Relaxed structures: AuAg2In

In AuAg2In, every Ag atom was replaced by Cu or Pd. Each began in the structure of AuAg2In, and the atoms and the lattice relaxed within its symmetry.

AuAg2In (P-3m1), relaxed in PBEsol (VASP):
{"group": "P-3m1", "cell": {"a": 3.01, "c": 9.283}, "sites": [["Ag", "2d", "1/3", "2/3", 0.2573], ["Au", "1b", 0, 0, 0.5], ["In", "1a", 0, 0, 0]]}

AuAg2In (P-3m1), relaxed in LDA (Quantum ESPRESSO):
{"group": "P-3m1", "cell": {"a": 2.965, "c": 9.149}, "sites": [["Ag", "2d", "1/3", "2/3", 0.256], ["Au", "1b", 0, 0, 0.5], ["In", "1a", 0, 0, 0]]}

AuAg2In (P-3m1), relaxed in AM05 (SIESTA):
{"group": "P-3m1", "cell": {"a": 3.006, "c": 9.401}, "sites": [["Ag", "2d", "1/3", "2/3", 0.2575], ["Au", "1b", 0, 0, 0.5], ["In", "1a", 0, 0, 0]]}

AuCu2In (P-3m1), unstable to distortion according to a learned potential, relaxed in LDA (Quantum ESPRESSO):
{"group": "P-3m1", "cell": {"a": 2.939, "c": 8.119}, "sites": [["Au", "1b", 0, 0, 0.5], ["Cu", "2d", "1/3", "2/3", 0.256], ["In", "1a", 0, 0, 0]]}

AuCu2In (P-3m1), unstable to distortion according to a learned potential, relaxed in AM05 (SIESTA):
{"group": "P-3m1", "cell": {"a": 2.938, "c": 8.466}, "sites": [["Au", "1b", 0, 0, 0.5], ["Cu", "2d", "1/3", "2/3", 0.2575], ["In", "1a", 0, 0, 0]]}

AuPd2In (P-3m1), relaxed in LDA (Quantum ESPRESSO):
{"group": "P-3m1", "cell": {"a": 2.967, "c": 8.497}, "sites": [["Au", "1b", 0, 0, 0.5], ["In", "1a", 0, 0, 0], ["Pd", "2d", "1/3", "2/3", 0.2438]]}

AuPd2In (P-3m1), relaxed in AM05 (SIESTA):
{"group": "P-3m1", "cell": {"a": 2.989, "c": 8.668}, "sites": [["Au", "1b", 0, 0, 0.5], ["In", "1a", 0, 0, 0], ["Pd", "2d", "1/3", "2/3", 0.2451]]}

AuPd2In (P-3m1), held on the lattice of AuAg2In, relaxed in PBEsol (VASP):
{"group": "P-3m1", "cell": {"a": 3.01, "c": 9.282}, "sites": [["Au", "1b", 0, 0, 0.5], ["In", "1a", 0, 0, 0], ["Pd", "2d", "1/3", "2/3", 0.2414]]}

AuPd2In (P-3m1), held on the lattice of AuAg2In, relaxed in LDA (Quantum ESPRESSO):
{"group": "P-3m1", "cell": {"a": 2.965, "c": 9.149}, "sites": [["Au", "1b", 0, 0, 0.5], ["In", "1a", 0, 0, 0], ["Pd", "2d", "1/3", "2/3", 0.2418]]}

AuPd2In (P-3m1), held on the lattice of AuAg2In, relaxed in AM05 (SIESTA):
{"group": "P-3m1", "cell": {"a": 3.006, "c": 9.4}, "sites": [["Au", "1b", 0, 0, 0.5], ["In", "1a", 0, 0, 0], ["Pd", "2d", "1/3", "2/3", 0.2416]]}
